Relaxed structures: CuGeO3

Sheets with different numbers of (001) layers were taken from layered CuGeO3, stacked as in the bulk. Indices refer to the conventional cell of the ordered crystal (C2/m). Each sheet stands free in vacuum, and its atoms and in-plane lattice relaxed.

CuGeO3 (C2/m), spin-polarized, not the ground state, relaxed in rVV10 (our DFT code):
{"group": "C2/m", "cell": {"a": 11.567, "b": 3.023, "c": 6.93, "beta": 101.55}, "sites": [["Cu", "4i", 0.1188, 0, 0.4211], ["Ge", "4i", 0.1111, 0.5, 0.8256], ["O", "4i", 0.0471, 0.5, 0.2546], ["O", "4i", 0.1494, 0, 0.9622], ["O", "4i", 0.1784, 0.5, 0.611]]}

CuGeO3 (C2/m), spin-polarized, not the ground state, relaxed in r2SCAN+D3(BJ) (our DFT code):
{"group": "C2/m", "cell": {"a": 11.339, "b": 2.962, "c": 6.846, "beta": 101.56}, "sites": [["Cu", "4i", 0.1203, 0, 0.4242], ["Ge", "4i", 0.1116, 0.5, 0.8247], ["O", "4i", 0.0456, 0.5, 0.2615], ["O", "4i", 0.148, 0, 0.9605], ["O", "4i", 0.1806, 0.5, 0.6141]]}

A sheet of CuGeO3 (C2/m), 1 layer, spin-polarized, not the ground state, relaxed in HSE06+D3 (VASP):
10
Lattice="5.7421 -0.0115 0 -0.7411 2.8332 0 0 0 19.2801" pbc="T T F"
O 3.261 2.367 6.518
Ge 3.949 1.033 7.417
O -0.182 1.466 7.964
O 2.974 0.778 8.875
Cu 0.779 0.204 9.089
Cu 2.935 2.281 10.191
O 0.74 1.707 10.405
O 3.896 1.019 11.316
Ge -0.235 1.452 11.863
O 0.452 0.118 12.762

A sheet of CuGeO3 (C2/m), 1 layer, spin-polarized, not the ground state, relaxed in rVV10 (our DFT code):
10
Lattice="5.7838 -0.0267 0 -0.7539 2.8821 0 0 0 19.2801" pbc="T T F"
O 3.272 2.396 6.447
Ge 3.988 1.043 7.378
O -0.127 1.506 7.895
O 3 0.785 8.878
Cu 0.74 0.194 9.094
Cu 2.995 2.323 10.186
O 0.734 1.732 10.402
O 3.862 1.01 11.385
Ge -0.254 1.473 11.902
O 0.462 0.121 12.833

A sheet of CuGeO3 (C2/m), 1 layer, spin-polarized, not the ground state, relaxed in r2SCAN+D3(BJ) (our DFT code):
10
Lattice="5.668 -0.0283 0 -0.7399 2.8285 0 0 0 19.2801" pbc="T T F"
O 3.218 2.353 6.501
Ge 3.91 1.023 7.41
O -0.136 1.476 7.945
O 2.935 0.768 8.874
Cu 0.736 0.193 9.115
Cu 2.923 2.276 10.165
O 0.723 1.7 10.407
O 3.794 0.993 11.335
Ge -0.251 1.445 11.87
O 0.44 0.115 12.779

A sheet of CuGeO3 (C2/m), 2 layers, spin-polarized, not the ground state, relaxed in HSE06+D3 (VASP):
20
Lattice="5.8089 0.0011 0 -0.7436 2.8424 0 0 0 26.0761" pbc="T T F"
O 3.26 2.371 6.353
Ge 3.932 1.029 7.253
O -0.269 1.448 7.815
O 2.932 0.767 8.692
Cu 0.728 0.19 8.915
Cu 2.91 2.28 10.004
O 0.708 1.704 10.227
O 3.911 1.023 11.095
Ge -0.293 1.442 11.661
O 0.337 0.088 12.565
O 2.123 2.074 13.511
Ge 2.753 0.72 14.415
O 4.358 1.14 14.981
O 1.752 0.458 15.849
Cu 4.615 2.726 16.072
Cu 1.732 1.972 17.161
O 5.337 1.396 17.384
O 2.729 0.714 18.261
Ge 4.337 1.134 18.824
O 4.265 2.634 19.723

A sheet of CuGeO3 (C2/m), 2 layers, spin-polarized, not the ground state, relaxed in rVV10 (our DFT code):
20
Lattice="5.8734 -0.0131 0 -0.7588 2.9006 0 0 0 26.0761" pbc="T T F"
O 3.333 2.421 6.371
Ge 4.03 1.054 7.301
O -0.177 1.503 7.833
O 3.008 0.787 8.777
Cu 0.728 0.191 9.006
Cu 3.019 2.339 10.077
O 0.742 1.744 10.307
O 3.934 1.029 11.239
Ge -0.277 1.477 11.78
O 0.36 0.094 12.717
O 2.122 2.105 13.359
Ge 2.759 0.722 14.296
O 4.421 1.156 14.837
O 1.739 0.455 15.769
Cu 4.577 2.747 15.999
Cu 1.754 2.008 17.071
O 5.347 1.399 17.3
O 2.659 0.696 18.244
Ge 4.325 1.131 18.775
O 4.264 2.665 19.705

A sheet of CuGeO3 (C2/m), 2 layers, spin-polarized, not the ground state, relaxed in r2SCAN+D3(BJ) (our DFT code):
20
Lattice="5.7552 -0.0139 0 -0.744 2.8441 0 0 0 26.0761" pbc="T T F"
O 3.284 2.378 6.446
Ge 3.953 1.034 7.357
O -0.186 1.471 7.915
O 2.94 0.769 8.792
Cu 0.729 0.191 9.057
Cu 2.95 2.291 10.076
O 0.741 1.713 10.343
O 3.873 1.013 11.205
Ge -0.271 1.449 11.775
O 0.339 0.089 12.692
O 2.093 2.067 13.384
Ge 2.702 0.707 14.301
O 4.314 1.128 14.871
O 1.69 0.442 15.733
Cu 4.493 2.695 16
Cu 1.703 1.965 17.019
O 5.247 1.373 17.284
O 2.617 0.685 18.161
Ge 4.234 1.108 18.719
O 4.159 2.607 19.63
